Computed properties of InTeO3H (P-1)

This crystal was modelled from InSeO3F (P-1) by replacing F by H, then replacing Se by Te.

Structure relaxed by r2SCAN in the program VASP. Also run on that structure: the hybrid HSE06 (VASP). Relaxed separately: PBEsol (GPAW).

Computing times, on virtual CPUs of a shared Intel Xeon server
Method | k-points | One run
r2SCAN (VASP) | 7×4×4 | not given
PBEsol (GPAW) | 7×4×4 | 2.4 min on 6 CPUs
MS2 (GPAW) | 7×4×4 | 7.3 min on 8 CPUs
MGGAC (VASP) | 7×4×4 | not given
HSE06 (VASP) | 4×2×2 | not given
DD-r2SCANH (VASP) | 4×2×2 | not given
HSE06+BSE (VASP) | 7×4×4 | not given
One run is the wall time to compute the 12-atom cell from scratch, at fixed geometry with those k-points, plus any analysis of its bands, orbitals and charges, which differs between methods. One run of DD-r2SCANH (VASP) leaves out the run for its permittivity. The time of a method with +BSE in its name includes its semilocal bands and screening, but not the run whose gap it borrows.

Spin-orbit coupling is left out of the properties listed below, though the crystal holds Te. Optical values are for the mean permittivity over polarisations, from direct transitions, broadened by 0.1 eV or more, and lack excitons, local fields and phonons. They have a k-mesh of their own (10×6×6), which can leave them a few per cent off. For HSE06 they come from the transitions of r2SCAN, all moved by the difference between the direct gaps, which can jump by a few tenths of an eV where that gap changes its k-point or its bands. The onset of absorption is not the band gap. In tests on known crystals, it was typically 23% too low in PBEsol and 8% too low in r2SCAN, but 9% too high with the hybrid HSE06. In tests on transparent crystals, the index at 589 nm was typically 11% too high in PBEsol and 6% too high in r2SCAN, and 3 or 4% off with the hybrid HSE06.

The crystal is triclinic (P-1). Its primitive cell in extended XYZ format, in Å:
12
Lattice="3.8472 0.2321 -0.1083 -0.3398 6.9032 -0.2636 -0.9744 -1.0678 6.6457" pbc="T T T"
O -0.252 5.772 0.524
O 2.785 0.295 5.75
O 0.022 3.131 1.575
O 2.51 2.936 4.699
O 0.304 0.689 3.529
O 2.229 5.378 2.745
H 0.661 4.954 4.979
H 1.872 1.113 1.294
Te 0.051 1.483 5.162
Te 2.482 4.585 1.112
In -0.12 0.955 1.498
In 2.653 5.112 4.776

Band gap (eV): r2SCAN gives 2.25, HSE06 gives 2.96, PBEsol gives 1.82
Formation energy (eV/atom): r2SCAN gives −0.998, PBEsol gives −0.909
Volume per atom (Å³): r2SCAN gives 14.60, PBEsol gives 14.33
Onset of strong absorption (10 per μm), in eV: r2SCAN gives 3.61, HSE06 gives 4.23, PBEsol gives 3.06
Reflectance at 589 nm (%): r2SCAN gives 14.5, HSE06 gives 12.6, PBEsol gives 18.8
Refractive index at 589 nm: r2SCAN gives 2.23, HSE06 gives 2.10, PBEsol gives 2.53

In r2SCAN the valence edge is mainly O p. The machine-learned potential MACE-MPA-0 has no result, as it relaxes the parent to another structure.